Computed properties of LaScY2O6 (Cm)

This crystal was built from LaYO3 (C2/m; itself made from La2O3 by substitution) by replacing 50% of the La by Sc in an ordered pattern.

How was it computed?
The geometry is from PBEsol (VASP, 520 eV cutoff) under symmetry constraints. Values from the machine-learned potential MACE-MPA-0+D3(BJ) follow a separate relaxation.

Computing times, on virtual CPUs of a shared server
Method | k-points | One run
PBEsol (VASP) | 7×5×7 | 4.8 min on 2 CPUs
MACE-MPA-0+D3(BJ) | n/a | under 1 s on 1 CPU
One run is the wall time to compute the 10-atom cell from scratch, at fixed geometry with those k-points, plus any analysis of its bands, orbitals and charges, which differs between methods.

A machine-learned potential finds that this structure, once disturbed, distorts and gains at least 12 meV per atom. In PBEsol, the conduction edge lies off the points of symmetry and was only roughly located, which at times puts the electron mass 10% or more off.

Where are the atoms?
Monoclinic, Cm (No. 8), with a = 13.208 Å, b = 3.637 Å, c = 6.334 Å, β = 118.3°
O 2a (0.3144, 0, 0.633), 2a (0.6547, 0, 0.307), 2a (0.9933, 0, 0.970), 2a (0.8181, 0, 0.167), 2a (0.1736, 0, 0.854), 2a (0.5060, 0, 0.526)
Y 2a (0.1278, 0, 0.468), 2a (0.8860, 0, 0.557)
Sc 2a (0.6379, 0, 0.969)
La 2a (0.3881, 0, 0.049)

La has 7 O at 2.32 to 2.66 Å; Y has 7 O at 2.17 to 2.79 Å; Sc has 7 O at 2.04 to 2.64 Å.

What is known of its stability?
At 0 K, MACE-MPA-0+D3(BJ) finds it unstable against strain.

What does the calculation predict?
Property | PBEsol | MACE-MPA-0+D3(BJ)
Band gap (eV) | 3.72 | n/a
Formation energy (eV/atom) | −3.548 | −3.664
Volume per atom (Å³) | 13.39 | 13.77
Harmonic-mean electron mass (m_e) | 1.030 | n/a

In PBEsol the gap is nearly direct; the valence edge is mainly O p; the conduction edge is mainly Sc d and Y d.